Relaxed structures: Al4Si

In Al4Si, every Si atom was replaced by Ga, Ge, Sn or Pb. Each began in the structure of Al4Si, and the atoms and the lattice relaxed within its symmetry.

Al4Si (I4/m), relaxed in LDA (VASP):
{"group": "I4/m", "cell": {"a": 6.238, "c": 3.963}, "sites": [["Al", "8h", 0.1011, 0.7007, 0.5], ["Si", "2a", 0, 0, 0]]}

Al4Si (I4/m), relaxed in mBEEF (VASP):
{"group": "I4/m", "cell": {"a": 6.224, "c": 4.004}, "sites": [["Al", "8h", 0.1009, 0.6997, 0.5], ["Si", "2a", 0, 0, 0]]}

Al4Si (I4/m), relaxed in TPSS (VASP):
{"group": "I4/m", "cell": {"a": 6.266, "c": 3.971}, "sites": [["Al", "8h", 0.101, 0.7008, 0.5], ["Si", "2a", 0, 0, 0]]}

Al4Ga (I4/m), relaxed in PBEsol (our DFT code):
{"group": "I4/m", "cell": {"a": 6.32, "c": 4.1}, "sites": [["Al", "8h", 0.0994, 0.6986, 0.5], ["Ga", "2a", 0, 0, 0]]}

Al4Ga (I4/m), relaxed in LDA (VASP):
{"group": "I4/m", "cell": {"a": 6.274, "c": 4.074}, "sites": [["Al", "8h", 0.0996, 0.6987, 0.5], ["Ga", "2a", 0, 0, 0]]}

Al4Ga (I4/m), relaxed in mBEEF (VASP):
{"group": "I4/m", "cell": {"a": 6.318, "c": 4.089}, "sites": [["Al", "8h", 0.0973, 0.6984, 0.5], ["Ga", "2a", 0, 0, 0]]}

Al4Ga (I4/m), relaxed in TPSS (VASP):
{"group": "I4/m", "cell": {"a": 6.317, "c": 4.102}, "sites": [["Al", "8h", 0.0991, 0.6985, 0.5], ["Ga", "2a", 0, 0, 0]]}

Al4Ga (I4/m), relaxed in HSE06 (our DFT code):
{"group": "I4/m", "cell": {"a": 6.469, "c": 3.956}, "sites": [["Al", "8h", 0.0981, 0.6999, 0.5], ["Ga", "2a", 0, 0, 0]]}

Al4Ge (I4/m), relaxed in PBEsol (our DFT code):
{"group": "I4/m", "cell": {"a": 6.402, "c": 4.039}, "sites": [["Al", "8h", 0.0985, 0.6983, 0.5], ["Ge", "2a", 0, 0, 0]]}

Al4Ge (I4/m), relaxed in LDA (VASP):
{"group": "I4/m", "cell": {"a": 6.373, "c": 4.02}, "sites": [["Al", "8h", 0.0983, 0.6981, 0.5], ["Ge", "2a", 0, 0, 0]]}

Al4Ge (I4/m), relaxed in mBEEF (VASP):
{"group": "I4/m", "cell": {"a": 6.322, "c": 4.108}, "sites": [["Al", "8h", 0.0968, 0.6975, 0.5], ["Ge", "2a", 0, 0, 0]]}

Al4Ge (I4/m), relaxed in TPSS (VASP):
{"group": "I4/m", "cell": {"a": 6.408, "c": 4.045}, "sites": [["Al", "8h", 0.0981, 0.6979, 0.5], ["Ge", "2a", 0, 0, 0]]}

Al4Ge (I4/m), relaxed in HSE06 (our DFT code):
{"group": "I4/m", "cell": {"a": 6.484, "c": 3.966}, "sites": [["Al", "8h", 0.0972, 0.6971, 0.5], ["Ge", "2a", 0, 0, 0]]}

Al4Sn (I4/m), relaxed in PBEsol (our DFT code):
{"group": "I4/m", "cell": {"a": 6.638, "c": 4.181}, "sites": [["Al", "8h", 0.0921, 0.6922, 0.5], ["Sn", "2a", 0, 0, 0]]}

Al4Sn (I4/m), relaxed in LDA (VASP):
{"group": "I4/m", "cell": {"a": 6.615, "c": 4.165}, "sites": [["Al", "8h", 0.0914, 0.6918, 0.5], ["Sn", "2a", 0, 0, 0]]}

Al4Sn (I4/m), relaxed in mBEEF (VASP):
{"group": "I4/m", "cell": {"a": 6.572, "c": 4.218}, "sites": [["Al", "8h", 0.091, 0.6921, 0.5], ["Sn", "2a", 0, 0, 0]]}

Al4Sn (I4/m), relaxed in TPSS (VASP):
{"group": "I4/m", "cell": {"a": 6.637, "c": 4.19}, "sites": [["Al", "8h", 0.0914, 0.692, 0.5], ["Sn", "2a", 0, 0, 0]]}

Al4Sn (I4/m), relaxed in HSE06 (our DFT code):
{"group": "I4/m", "cell": {"a": 6.729, "c": 4.103}, "sites": [["Al", "8h", 0.0934, 0.6897, 0.5], ["Sn", "2a", 0, 0, 0]]}

Al4Pb (I4/m), relaxed in PBEsol (our DFT code):
{"group": "I4/m", "cell": {"a": 6.769, "c": 4.294}, "sites": [["Al", "8h", 0.085, 0.689, 0.5], ["Pb", "2a", 0, 0, 0]]}

Al4Pb (I4/m), relaxed in LDA (VASP):
{"group": "I4/m", "cell": {"a": 6.742, "c": 4.303}, "sites": [["Al", "8h", 0.0822, 0.6888, 0.5], ["Pb", "2a", 0, 0, 0]]}

Al4Pb (I4/m), relaxed in mBEEF (VASP):
{"group": "I4/m", "cell": {"a": 6.779, "c": 4.205}, "sites": [["Al", "8h", 0.0891, 0.6872, 0.5], ["Pb", "2a", 0, 0, 0]]}

Al4Pb (I4/m), relaxed in TPSS (VASP):
{"group": "I4/m", "cell": {"a": 6.762, "c": 4.342}, "sites": [["Al", "8h", 0.0815, 0.6892, 0.5], ["Pb", "2a", 0, 0, 0]]}

Al4Pb (I4/m), relaxed in HSE06 (our DFT code):
{"group": "I4/m", "cell": {"a": 6.771, "c": 4.357}, "sites": [["Al", "8h", 0.081, 0.6892, 0.5], ["Pb", "2a", 0, 0, 0]]}

Al4Ga (I4/m), held on the lattice of Al4Si, relaxed in r2SCAN (our DFT code):
{"group": "I4/m", "cell": {"a": 6.242, "c": 3.954}, "sites": [["Al", "8h", 0.099, 0.6989, 0.5], ["Ga", "2a", 0, 0, 0]]}

Al4Ga (I4/m), held on the lattice of Al4Si, relaxed in PBEsol (our DFT code):
{"group": "I4/m", "cell": {"a": 6.268, "c": 3.984}, "sites": [["Al", "8h", 0.0992, 0.6989, 0.5], ["Ga", "2a", 0, 0, 0]]}

Al4Ga (I4/m), held on the lattice of Al4Si, relaxed in LDA (VASP):
{"group": "I4/m", "cell": {"a": 6.238, "c": 3.963}, "sites": [["Al", "8h", 0.0993, 0.6991, 0.5], ["Ga", "2a", 0, 0, 0]]}

Al4Ga (I4/m), held on the lattice of Al4Si, relaxed in mBEEF (VASP):
{"group": "I4/m", "cell": {"a": 6.223, "c": 4.004}, "sites": [["Al", "8h", 0.0973, 0.6982, 0.5], ["Ga", "2a", 0, 0, 0]]}

Al4Ga (I4/m), held on the lattice of Al4Si, relaxed in TPSS (VASP):
{"group": "I4/m", "cell": {"a": 6.266, "c": 3.971}, "sites": [["Al", "8h", 0.0989, 0.6989, 0.5], ["Ga", "2a", 0, 0, 0]]}

Al4Ga (I4/m), held on the lattice of Al4Si, relaxed in HSE06 (our DFT code):
{"group": "I4/m", "cell": {"a": 6.363, "c": 3.89}, "sites": [["Al", "8h", 0.0983, 0.6998, 0.5], ["Ga", "2a", 0, 0, 0]]}
